Crystal record: YTiS3 (Pm-3m)

The starting structure is that of LaAlO3 (Pm-3m), with La replaced by Y and O replaced by S and Al replaced by Ti.

How was it computed?
We optimised the atoms and lattice with plane-wave PBEsol in VASP, keeping the symmetry. For comparison we relaxed it with the machine-learned potential PET-OMat-S.

Computing times, on virtual CPUs of a shared server
Method | k-points | One run
PBEsol (VASP) | 8×8×8 | not given
r2SCAN (Quantum ESPRESSO) | 8×8×8 | 5.6 min on 4 CPUs
PET-OMat-S | n/a | under 1 s on 1 CPU
One run is the wall time to compute the 5-atom cell from scratch, at fixed geometry with those k-points, plus any analysis of its bands, orbitals and charges, which differs between methods.

A machine-learned potential finds that this structure, once disturbed, distorts and gains at least 445 meV per atom. The density of states is a broadened average over interpolated bands, and can be 20% or more from the value at the Fermi level itself. The formation energy's elemental references include the S8 molecule.

Where are the atoms?
The crystal is cubic (Pm-3m). Its primitive cell in fractional coordinates:
a, b, c = 4.612, 4.612, 4.612 Å; α, β, γ = 90°, 90°, 90°
S 0 0.5 0
S 0 0 0.5
S 0.5 0 0
Ti 0 0 0
Y 0.5 0.5 0.5

What does the calculation predict?
Formation energy (eV/atom): PBEsol gives −1.345, PET-OMat-S gives −1.260
Volume per atom (Å³): PBEsol gives 19.62, PET-OMat-S gives 20.38
Bulk modulus (GPa): PET-OMat-S gives 93
Density of states at E_F (states/eV per atom): PBEsol gives 0.37

It has no band gap in PBEsol, and the states at the Fermi level are mainly Ti d and Y d. With 11×11×11 k-points in place of 8×8×8, PBEsol gives a density of states at E_F of 0.41 states/eV per atom.

What is known of its stability?
At 0 K, PET-OMat-S finds it unstable, with imaginary vibration at the zone centre (down to 137i cm⁻¹).